ScAuP2Se6 (P-31c)

ScAuP2Se6 was built from ScAgP2Se6 (P-31c) by replacing Ag by Au.

How was it computed?
r2SCAN+D3(BJ): meta-GGA DFT (VASP), gave the structure
HSE06+D3(BJ): hybrid DFT (VASP), at the r2SCAN+D3(BJ) geometry
rev-vdW-DF2: plane-wave DFT (VASP), relaxed for itself

Computing times, on virtual CPUs of a shared Intel Xeon server
Method | k-points | One run
r2SCAN+D3(BJ) (VASP) | 4×4×2 | not given
r2SCAN+D3(BJ) (GPAW) | 4×4×2 | 24 min on 8 CPUs
rev-vdW-DF2 (VASP) | 4×4×2 | not given
r2SCAN-L (VASP) | 4×4×2 | not given
Hartree-Fock (VASP) | 2×2×1 | not given
HSE06+D3(BJ) (VASP) | 2×2×1 | not given
One run is the wall time to compute the 20-atom cell from scratch, at fixed geometry with those k-points, plus any analysis of its bands, orbitals and charges, which differs between methods.

A machine-learned potential finds that this structure, once disturbed, distorts and gains at least 10 meV per atom. The formation energy's elemental references include orthorhombic P.

Where are the atoms?
data_ScAuP2Se6
_symmetry_space_group_name_H-M 'P-31c'
_symmetry_Int_Tables_number 163
_cell_length_a 6.435
_cell_length_b 6.435
_cell_length_c 13.373
_cell_angle_alpha 90
_cell_angle_beta 90
_cell_angle_gamma 120
loop_
_atom_site_label
_atom_site_fract_x
_atom_site_fract_y
_atom_site_fract_z
P1 0.6667 0.3333 0.1662
Sc1 0 0 0.25
Se1 0.3312 0.0194 0.1186
Au1 0.3333 0.6667 0.25

What is known of its stability?
At 0 K, the machine-learned potential MACE-MPA-0+D3(BJ) finds it unstable, with imaginary vibration at the zone centre (down to 48i cm⁻¹).

What does the calculation predict?
Property | r2SCAN+D3(BJ) | HSE06+D3(BJ) | rev-vdW-DF2
Band gap (eV) | 1.29 | 1.99 | 0.79
Formation energy (eV/atom) | −0.542 | n/a | −0.432
Volume per atom (Å³) | 23.98 | n/a | 23.98
Harmonic-mean electron mass (m_e) | 0.312 | n/a | 0.233

In r2SCAN+D3(BJ) the valence edge is mainly Se p and Au d. Hartree-Fock typically makes a semiconductor's gap 5.9 eV too wide. Hartree-Fock in the program VASP disagrees on the band gap, giving 8.55 eV.